Relaxed structures: InGaAs2

Biaxial strain was applied to InGaAs2 in the (001) plane. Positive strain is tensile. Indices refer to the conventional cell of the ordered crystal (Cm). On the hexagonal axes of the simpler crystal in which Ga and In aren't told apart, (001) is of the type {10-11}. The atoms and the rest of the lattice relaxed, so that the only stress is the imposed one.

InGaAs2 (Cm), relaxed in SG4 (VASP):
{"group": "Cm", "cell": {"a": 15.358, "b": 4.132, "c": 7.181, "beta": 117.55}, "sites": [["As", "2a", 0.0535, 0, 0.3708], ["As", "2a", 0.0715, 0.5, 0.9211], ["As", "2a", 0.3129, 0.5, 0.4687], ["As", "2a", 0.313, 0, 0.9891], ["Ga", "2a", 0.2538, 0.5, 0.09], ["Ga", "2a", 0.4961, 0, 0.1596], ["In", "2a", 0.0041, 0, 0.6732], ["In", "2a", 0.2453, 0, 0.5777]]}

InGaAs2 (Cm), relaxed in r2SCAN+rVV10 (our DFT code):
{"group": "Cm", "cell": {"a": 15.362, "b": 4.128, "c": 7.176, "beta": 117.5}, "sites": [["As", "2a", 0.054, 0, 0.3713], ["As", "2a", 0.0712, 0.5, 0.9204], ["As", "2a", 0.3127, 0.5, 0.4683], ["As", "2a", 0.3133, 0, 0.9897], ["Ga", "2a", 0.2535, 0.5, 0.0898], ["Ga", "2a", 0.4963, 0, 0.16], ["In", "2a", 0.0036, 0, 0.6725], ["In", "2a", 0.2456, 0, 0.5782]]}

InGaAs2 (Cm), relaxed in HISS (our DFT code):
{"group": "Cm", "cell": {"a": 15.33, "b": 4.121, "c": 7.166, "beta": 117.57}, "sites": [["As", "2a", 0.0546, 0, 0.373], ["As", "2a", 0.0705, 0.5, 0.9188], ["As", "2a", 0.3124, 0.5, 0.4683], ["As", "2a", 0.3133, 0, 0.9894], ["Ga", "2a", 0.2532, 0.5, 0.0894], ["Ga", "2a", 0.4968, 0, 0.1609], ["In", "2a", 0.0033, 0, 0.6719], ["In", "2a", 0.2461, 0, 0.5785]]}

InGaAs2 (Cm), -0.75% biaxial strain in the (001) plane, relaxed in r2SCAN (our DFT code):
{"group": "Cm", "cell": {"a": 15.307, "b": 4.115, "c": 7.222, "beta": 117.14}, "sites": [["As", "2a", 0.0541, 0, 0.3724], ["As", "2a", 0.071, 0.5, 0.9208], ["As", "2a", 0.3125, 0.5, 0.4661], ["As", "2a", 0.3133, 0, 0.9882], ["Ga", "2a", 0.2534, 0.5, 0.0897], ["Ga", "2a", 0.4965, 0, 0.1611], ["In", "2a", 0.0036, 0, 0.6728], ["In", "2a", 0.2458, 0, 0.5789]]}

InGaAs2 (Cm), -0.75% biaxial strain in the (001) plane, relaxed in PBEsol (our DFT code):
{"group": "Cm", "cell": {"a": 15.267, "b": 4.105, "c": 7.204, "beta": 117.14}, "sites": [["As", "2a", 0.0539, 0, 0.3722], ["As", "2a", 0.0711, 0.5, 0.921], ["As", "2a", 0.3128, 0.5, 0.4667], ["As", "2a", 0.3131, 0, 0.9877], ["Ga", "2a", 0.2536, 0.5, 0.0899], ["Ga", "2a", 0.4963, 0, 0.1606], ["In", "2a", 0.0038, 0, 0.6731], ["In", "2a", 0.2456, 0, 0.5789]]}

InGaAs2 (Cm), -0.75% biaxial strain in the (001) plane, relaxed in r2SCAN+rVV10 (our DFT code):
{"group": "Cm", "cell": {"a": 15.246, "b": 4.097, "c": 7.193, "beta": 117.1}, "sites": [["As", "2a", 0.0539, 0, 0.3721], ["As", "2a", 0.0712, 0.5, 0.9212], ["As", "2a", 0.3126, 0.5, 0.4662], ["As", "2a", 0.3133, 0, 0.9881], ["Ga", "2a", 0.2535, 0.5, 0.0897], ["Ga", "2a", 0.4964, 0, 0.1609], ["In", "2a", 0.0036, 0, 0.6731], ["In", "2a", 0.2456, 0, 0.5789]]}

InGaAs2 (Cm), -0.75% biaxial strain in the (001) plane, relaxed in HISS (our DFT code):
{"group": "Cm", "cell": {"a": 15.215, "b": 4.09, "c": 7.181, "beta": 117.18}, "sites": [["As", "2a", 0.0545, 0, 0.3737], ["As", "2a", 0.0705, 0.5, 0.9195], ["As", "2a", 0.3124, 0.5, 0.4664], ["As", "2a", 0.3133, 0, 0.9879], ["Ga", "2a", 0.2532, 0.5, 0.0893], ["Ga", "2a", 0.4968, 0, 0.1616], ["In", "2a", 0.0033, 0, 0.6725], ["In", "2a", 0.2461, 0, 0.5792]]}

InGaAs2 (Cm), -0.75% biaxial strain in the (001) plane, relaxed in LDA (CP2K):
{"group": "Cm", "cell": {"a": 15.169, "b": 4.078, "c": 7.156, "beta": 117.12}, "sites": [["As", "2a", 0.054, 0, 0.3722], ["As", "2a", 0.0711, 0.5, 0.921], ["As", "2a", 0.3128, 0.5, 0.4667], ["As", "2a", 0.3131, 0, 0.9878], ["Ga", "2a", 0.2535, 0.5, 0.0898], ["Ga", "2a", 0.4962, 0, 0.1606], ["In", "2a", 0.0038, 0, 0.6731], ["In", "2a", 0.2456, 0, 0.579]]}

InGaAs2 (Cm), +0.75% biaxial strain in the (001) plane, relaxed in r2SCAN (our DFT code):
{"group": "Cm", "cell": {"a": 15.458, "b": 4.178, "c": 7.191, "beta": 117.36}, "sites": [["As", "2a", 0.0542, 0, 0.7376], ["As", "2a", 0.071, 0.5, 0.2228], ["As", "2a", 0.3126, 0.5, 0.1551], ["As", "2a", 0.3133, 0, 0.6353], ["Ga", "2a", 0.2533, 0.5, 0.4167], ["Ga", "2a", 0.4964, 0, 0.8332], ["In", "2a", 0.0036, 0, 0.3355], ["In", "2a", 0.2458, 0, 0.914]]}

InGaAs2 (Cm), +0.75% biaxial strain in the (001) plane, relaxed in PBEsol (our DFT code):
{"group": "Cm", "cell": {"a": 15.408, "b": 4.167, "c": 7.169, "beta": 117.32}, "sites": [["As", "2a", 0.1868, 0.5, 0.3648], ["As", "2a", 0.1872, 0, 0.8452], ["As", "2a", 0.4289, 0, 0.7772], ["As", "2a", 0.446, 0.5, 0.2625], ["Ga", "2a", 0.0039, 0.5, 0.1667], ["Ga", "2a", 0.2465, 0, 0.5829], ["In", "2a", 0.2544, 0.5, 0.0863], ["In", "2a", 0.4962, 0.5, 0.6643]]}

InGaAs2 (Cm), +0.75% biaxial strain in the (001) plane, relaxed in r2SCAN+rVV10 (our DFT code):
{"group": "Cm", "cell": {"a": 15.398, "b": 4.159, "c": 7.159, "beta": 117.35}, "sites": [["As", "2a", 0.054, 0, 0.7376], ["As", "2a", 0.0712, 0.5, 0.2229], ["As", "2a", 0.3127, 0.5, 0.1551], ["As", "2a", 0.3133, 0, 0.6352], ["Ga", "2a", 0.2534, 0.5, 0.4169], ["Ga", "2a", 0.4962, 0, 0.8333], ["In", "2a", 0.0037, 0, 0.3355], ["In", "2a", 0.2455, 0, 0.9136]]}

InGaAs2 (Cm), +0.75% biaxial strain in the (001) plane, relaxed in HISS (our DFT code):
{"group": "Cm", "cell": {"a": 15.364, "b": 4.152, "c": 7.152, "beta": 117.38}, "sites": [["As", "2a", 0.0547, 0, 0.737], ["As", "2a", 0.0705, 0.5, 0.223], ["As", "2a", 0.3125, 0.5, 0.1547], ["As", "2a", 0.3133, 0, 0.6358], ["Ga", "2a", 0.2532, 0.5, 0.4169], ["Ga", "2a", 0.4967, 0, 0.8332], ["In", "2a", 0.0033, 0, 0.3352], ["In", "2a", 0.2461, 0, 0.9143]]}

InGaAs2 (Cm), +0.75% biaxial strain in the (001) plane, relaxed in LDA (CP2K):
{"group": "Cm", "cell": {"a": 15.312, "b": 4.139, "c": 7.121, "beta": 117.32}, "sites": [["As", "2a", 0.0541, 0, 0.7377], ["As", "2a", 0.0711, 0.5, 0.2229], ["As", "2a", 0.3128, 0.5, 0.1548], ["As", "2a", 0.3132, 0, 0.6351], ["Ga", "2a", 0.2535, 0.5, 0.4171], ["Ga", "2a", 0.4961, 0, 0.8333], ["In", "2a", 0.0038, 0, 0.3359], ["In", "2a", 0.2456, 0, 0.9135]]}

InGaAs2 (Cm), +1.5% biaxial strain in the (001) plane, relaxed in r2SCAN (our DFT code):
{"group": "Cm", "cell": {"a": 15.422, "b": 4.209, "c": 7.176, "beta": 116.68}, "sites": [["As", "2a", 0.1866, 0.5, 0.3662], ["As", "2a", 0.1873, 0, 0.8468], ["As", "2a", 0.4291, 0, 0.7764], ["As", "2a", 0.4457, 0.5, 0.2615], ["Ga", "2a", 0.0037, 0.5, 0.1661], ["Ga", "2a", 0.2467, 0, 0.5834], ["In", "2a", 0.2542, 0.5, 0.0855], ["In", "2a", 0.4965, 0.5, 0.6639]]}

InGaAs2 (Cm), +1.5% biaxial strain in the (001) plane, relaxed in PBEsol (our DFT code):
{"group": "Cm", "cell": {"a": 15.365, "b": 4.198, "c": 7.151, "beta": 116.61}, "sites": [["As", "2a", 0.0541, 0, 0.7385], ["As", "2a", 0.0711, 0.5, 0.2237], ["As", "2a", 0.3129, 0.5, 0.1528], ["As", "2a", 0.3133, 0, 0.6336], ["Ga", "2a", 0.2534, 0.5, 0.4171], ["Ga", "2a", 0.4961, 0, 0.8339], ["In", "2a", 0.0038, 0, 0.3363], ["In", "2a", 0.2456, 0, 0.9143]]}

InGaAs2 (Cm), +1.5% biaxial strain in the (001) plane, relaxed in SG4 (VASP):
{"group": "Cm", "cell": {"a": 15.338, "b": 4.194, "c": 7.142, "beta": 116.61}, "sites": [["As", "2a", 0.1869, 0.5, 0.3667], ["As", "2a", 0.187, 0, 0.8474], ["As", "2a", 0.4285, 0, 0.7763], ["As", "2a", 0.4464, 0.5, 0.2615], ["Ga", "2a", 0.0041, 0.5, 0.1659], ["Ga", "2a", 0.2462, 0, 0.5826], ["In", "2a", 0.2548, 0.5, 0.0859], ["In", "2a", 0.4959, 0.5, 0.6635]]}

InGaAs2 (Cm), +1.5% biaxial strain in the (001) plane, relaxed in r2SCAN+rVV10 (our DFT code):
{"group": "Cm", "cell": {"a": 15.358, "b": 4.19, "c": 7.143, "beta": 116.65}, "sites": [["As", "2a", 0.1866, 0.5, 0.3664], ["As", "2a", 0.1872, 0, 0.847], ["As", "2a", 0.4288, 0, 0.7762], ["As", "2a", 0.4459, 0.5, 0.2614], ["Ga", "2a", 0.0038, 0.5, 0.1659], ["Ga", "2a", 0.2466, 0, 0.5833], ["In", "2a", 0.2545, 0.5, 0.0859], ["In", "2a", 0.4964, 0.5, 0.6638]]}

InGaAs2 (Cm), +1.5% biaxial strain in the (001) plane, relaxed in HISS (our DFT code):
{"group": "Cm", "cell": {"a": 15.332, "b": 4.183, "c": 7.137, "beta": 116.71}, "sites": [["As", "2a", 0.0547, 0, 0.7379], ["As", "2a", 0.0704, 0.5, 0.2238], ["As", "2a", 0.3125, 0.5, 0.1529], ["As", "2a", 0.3134, 0, 0.6345], ["Ga", "2a", 0.2531, 0.5, 0.4167], ["Ga", "2a", 0.4966, 0, 0.8338], ["In", "2a", 0.0033, 0, 0.3358], ["In", "2a", 0.246, 0, 0.9149]]}

InGaAs2 (Cm), +1.5% biaxial strain in the (001) plane, relaxed in LDA (CP2K):
{"group": "Cm", "cell": {"a": 15.27, "b": 4.17, "c": 7.103, "beta": 116.61}, "sites": [["As", "2a", 0.0541, 0, 0.7386], ["As", "2a", 0.0711, 0.5, 0.2238], ["As", "2a", 0.3129, 0.5, 0.1527], ["As", "2a", 0.3133, 0, 0.6335], ["Ga", "2a", 0.2534, 0.5, 0.417], ["Ga", "2a", 0.4961, 0, 0.834], ["In", "2a", 0.0037, 0, 0.3364], ["In", "2a", 0.2456, 0, 0.9141]]}

InGaAs2 (Cm), +1.5% biaxial strain in the (001) plane, other dimensions held, relaxed in r2SCAN (our DFT code):
{"group": "Cm", "cell": {"a": 15.57, "b": 4.209, "c": 7.23, "beta": 117.29}, "sites": [["As", "2a", 0.1866, 0.5, 0.3647], ["As", "2a", 0.1875, 0, 0.8452], ["As", "2a", 0.4293, 0, 0.777], ["As", "2a", 0.4455, 0.5, 0.2623], ["Ga", "2a", 0.0035, 0.5, 0.1667], ["Ga", "2a", 0.2468, 0, 0.5836], ["In", "2a", 0.2541, 0.5, 0.0857], ["In", "2a", 0.4966, 0.5, 0.6646]]}

InGaAs2 (Cm), +1.5% biaxial strain in the (001) plane, other dimensions held, relaxed in PBEsol (our DFT code):
{"group": "Cm", "cell": {"a": 15.524, "b": 4.198, "c": 7.21, "beta": 117.27}, "sites": [["As", "2a", 0.0544, 0, 0.7377], ["As", "2a", 0.0709, 0.5, 0.2231], ["As", "2a", 0.3127, 0.5, 0.1546], ["As", "2a", 0.3133, 0, 0.6353], ["Ga", "2a", 0.2533, 0.5, 0.4168], ["Ga", "2a", 0.4963, 0, 0.8333], ["In", "2a", 0.0036, 0, 0.3356], ["In", "2a", 0.2457, 0, 0.914]]}

InGaAs2 (Cm), +1.5% biaxial strain in the (001) plane, other dimensions held, relaxed in r2SCAN+rVV10 (our DFT code):
{"group": "Cm", "cell": {"a": 15.512, "b": 4.19, "c": 7.199, "beta": 117.29}, "sites": [["As", "2a", 0.1866, 0.5, 0.3647], ["As", "2a", 0.1873, 0, 0.8452], ["As", "2a", 0.429, 0, 0.7769], ["As", "2a", 0.4457, 0.5, 0.2622], ["Ga", "2a", 0.0036, 0.5, 0.1667], ["Ga", "2a", 0.2467, 0, 0.5834], ["In", "2a", 0.2543, 0.5, 0.0861], ["In", "2a", 0.4966, 0.5, 0.6647]]}

InGaAs2 (Cm), +1.5% biaxial strain in the (001) plane, other dimensions held, relaxed in HISS (our DFT code):
{"group": "Cm", "cell": {"a": 15.47, "b": 4.183, "c": 7.189, "beta": 117.29}, "sites": [["As", "2a", 0.0549, 0, 0.7372], ["As", "2a", 0.0703, 0.5, 0.2233], ["As", "2a", 0.3124, 0.5, 0.1544], ["As", "2a", 0.3134, 0, 0.6358], ["Ga", "2a", 0.2531, 0.5, 0.4166], ["Ga", "2a", 0.4968, 0, 0.8332], ["In", "2a", 0.0031, 0, 0.3351], ["In", "2a", 0.2462, 0, 0.9146]]}

InGaAs2 (Cm), +1.5% biaxial strain in the (001) plane, other dimensions held, relaxed in LDA (CP2K):
{"group": "Cm", "cell": {"a": 15.426, "b": 4.17, "c": 7.161, "beta": 117.27}, "sites": [["As", "2a", 0.0544, 0, 0.7378], ["As", "2a", 0.0709, 0.5, 0.2231], ["As", "2a", 0.3127, 0.5, 0.1546], ["As", "2a", 0.3133, 0, 0.6352], ["Ga", "2a", 0.2533, 0.5, 0.4168], ["Ga", "2a", 0.4963, 0, 0.8333], ["In", "2a", 0.0036, 0, 0.3357], ["In", "2a", 0.2458, 0, 0.9138]]}
